Relaxed structures: Sn2GeSi

Films of Sn2GeSi with (11-20) faces were cut to different thicknesses. Hydrogen caps every broken bond. The in-plane lattice was held at the bulk's, and all atoms relaxed.

The (11-20) surface of Sn2GeSi (R3m), 4.3 Å film, hydrogen-capped, relaxed in PBEsol (GPAW):
16
Lattice="7.4019 0.0006 0 -2.4717 6.983 0 0 0 18.0066" pbc="T T F"
H 2.106 3.801 6.548
H 5.269 4.017 6.568
H 6.787 0.384 6.746
H 3.074 0.559 6.698
Ge 3.823 0.027 7.963
Si 6.059 0.866 7.977
Sn 6.077 3.443 7.982
Sn 1.299 4.397 7.954
Ge 2.587 3.519 10.044
Si 4.823 4.357 10.03
Sn 4.841 6.934 10.025
Sn 2.535 0.905 10.052
H 5.551 3.875 11.26
H 1.838 4.051 11.309
H 6.504 0.525 11.439
H 3.342 0.31 11.459

The (11-20) surface of Sn2GeSi (R3m), 6.4 Å film, hydrogen-capped, relaxed in PBEsol (GPAW):
20
Lattice="7.4019 0.0006 0 -2.4717 6.983 0 0 0 20.1459" pbc="T T F"
H 2.106 3.794 6.543
H 5.25 4.008 6.58
H 3.084 0.57 6.689
H 6.8 0.386 6.763
Ge 3.825 0.029 7.959
Si 6.065 0.862 7.993
Sn 6.07 3.445 7.994
Sn 1.299 4.396 7.951
Sn 2.549 0.903 10.073
Ge 2.571 3.536 10.073
Si 4.834 4.342 10.073
Sn 4.827 6.94 10.073
Ge 3.825 0.029 12.187
Si 6.065 0.862 12.153
Sn 6.07 3.445 12.152
Sn 1.299 4.396 12.195
H 6.8 0.386 13.383
H 3.084 0.57 13.456
H 2.106 3.794 13.603
H 5.25 4.008 13.566

The (11-20) surface of Sn2GeSi (R3m), 8.6 Å film, hydrogen-capped, relaxed in PBEsol (GPAW):
24
Lattice="7.4019 0.0006 0 -2.4717 6.983 0 0 0 22.2852" pbc="T T F"
H 2.105 3.785 6.536
H 5.24 4.013 6.595
H 3.083 0.575 6.684
H 6.813 0.387 6.776
Ge 3.827 0.027 7.949
Sn 1.301 4.394 7.942
Si 6.064 0.864 7.997
Sn 6.072 3.446 8.002
Sn 2.551 0.898 10.072
Ge 2.573 3.533 10.071
Si 4.838 4.341 10.088
Sn 4.82 6.943 10.089
Ge 3.809 0.042 12.215
Si 6.074 0.849 12.197
Sn 6.055 3.452 12.196
Sn 1.315 4.39 12.213
Sn 2.537 0.903 14.343
Ge 2.591 3.518 14.336
Si 4.828 4.356 14.288
Sn 4.836 6.938 14.283
H 5.577 3.878 15.51
H 1.848 4.066 15.601
H 3.341 0.293 15.749
H 6.476 0.522 15.69
